Relaxed structures: Ti5C2N3

The amount of W in Ti5C2N3 was varied, by putting it in place of one Ti atom (next to 1 C and 5 N) in cells of 20 and 10 atoms. In each cell the atoms and the lattice relaxed.

W substituting for Ti (next to 1 C and 5 N) in Ti5C2N3 (I4/mmm), 10% W, relaxed in PBE (VASP):
20
Lattice="0 -3.0308 3.0308 0 -3.0309 -3.0309 10.7389 1.5155 1.5155" pbc="T T T"
Ti 2.143 -1.515 -1.515
N 4.3 -1.515 -1.515
Ti 6.457 -1.515 -1.515
C 8.581 -1.515 -1.515
C 2.146 -3.031 0
Ti 4.252 -3.031 0
N 6.441 -3.031 0
Ti 8.614 -3.031 0
Ti 0.01 0 0
C 2.146 0 0
Ti 4.245 0 0
N 6.44 0 0
Ti 8.613 0 0
N 10.738 0 0
N 0.001 -1.515 1.515
Ti 2.128 -1.515 1.515
N 4.284 -1.515 1.515
W 6.511 -1.515 1.515
C 8.607 -1.515 1.515
Ti 10.73 -1.515 1.515

W substituting for Ti (next to 1 C and 5 N) in Ti5C2N3 (I4/mmm), 20% W, relaxed in PBE (VASP):
10
Lattice="0 0 -3.0406 0 -3.0406 0 -10.7519 1.5203 -1.5203" pbc="T T T"
N -10.751 0 -3.041
Ti -8.619 0 -3.041
N -6.473 0 -3.041
W -4.23 0 -3.041
C -2.132 0 -3.041
Ti -0.009 0 -3.041
C -8.61 -1.52 -1.52
Ti -6.513 -1.52 -1.52
N -4.305 -1.52 -1.52
Ti -2.118 -1.52 -1.52
